Relaxed structures: Ir2ZnAl

In Ir2ZnAl, one Ir atom in 16 was replaced by Mn, Cu or Ag. All runs used one cell of 32 atoms, in which the atoms and the lattice relaxed.

Ir2ZnAl (P4/mmm), relaxed in PBEsol:
{"group": "P4/mmm", "cell": {"a": 2.984, "c": 5.991}, "sites": [["Al", "1d", 0.5, 0.5, 0.5], ["Ir", "2g", 0, 0, 0.2541], ["Zn", "1c", 0.5, 0.5, 0]]}

Mn substituting for Ir in Ir2ZnAl (P4/mmm), 1 in 16, spin-polarized, relaxed in PBEsol:
{"group": "I4mm", "cell": {"a": 8.441, "c": 11.993}, "sites": [["Al", "8d", 0, 0.2505, 0.7498], ["Al", "8d", 0, 0.2559, 0.2525], ["Ir", "2a", 0, 0, 0.3648], ["Ir", "2a", 0, 0, 0.6287], ["Ir", "2a", 0, 0, 0.8747], ["Ir", "4b", 0, 0.5, 0.1263], ["Ir", "4b", 0, 0.5, 0.3741], ["Ir", "8c", 0.245, 0.245, 0.1274], ["Ir", "8c", 0.2498, 0.2498, 0.8729], ["Mn", "2a", 0, 0, 0.1231], ["Zn", "8d", 0, 0.2474, 0.5005], ["Zn", "8d", 0, 0.2513, 0.9988]]}

Cu substituting for Ir in Ir2ZnAl (P4/mmm), 1 in 16, relaxed in PBEsol:
{"group": "I4mm", "cell": {"a": 8.432, "c": 11.983}, "sites": [["Al", "8d", 0, 0.2518, 0.7502], ["Al", "8d", 0, 0.2534, 0.2509], ["Cu", "2a", 0, 0, 0.1253], ["Ir", "2a", 0, 0, 0.3677], ["Ir", "2a", 0, 0, 0.6283], ["Ir", "2a", 0, 0, 0.8717], ["Ir", "4b", 0, 0.5, 0.1258], ["Ir", "4b", 0, 0.5, 0.3742], ["Ir", "8c", 0.2482, 0.2482, 0.1272], ["Ir", "8c", 0.25, 0.25, 0.8729], ["Zn", "8d", 0, 0.2472, 0.0007], ["Zn", "8d", 0, 0.2485, 0.4998]]}

Ag substituting for Ir in Ir2ZnAl (P4/mmm), 1 in 16, relaxed in PBEsol:
{"group": "I4mm", "cell": {"a": 8.459, "c": 12.023}, "sites": [["Ag", "2a", 0, 0, 0.123], ["Al", "8d", 0, 0.2508, 0.7501], ["Al", "8d", 0, 0.2566, 0.253], ["Ir", "2a", 0, 0, 0.3691], ["Ir", "2a", 0, 0, 0.6282], ["Ir", "2a", 0, 0, 0.8718], ["Ir", "4b", 0, 0.5, 0.1267], ["Ir", "4b", 0, 0.5, 0.3737], ["Ir", "8c", 0.2489, 0.2489, 0.1274], ["Ir", "8c", 0.2499, 0.2499, 0.3729], ["Zn", "8d", 0, 0.2487, 0.5001], ["Zn", "8d", 0, 0.2531, 0.9983]]}
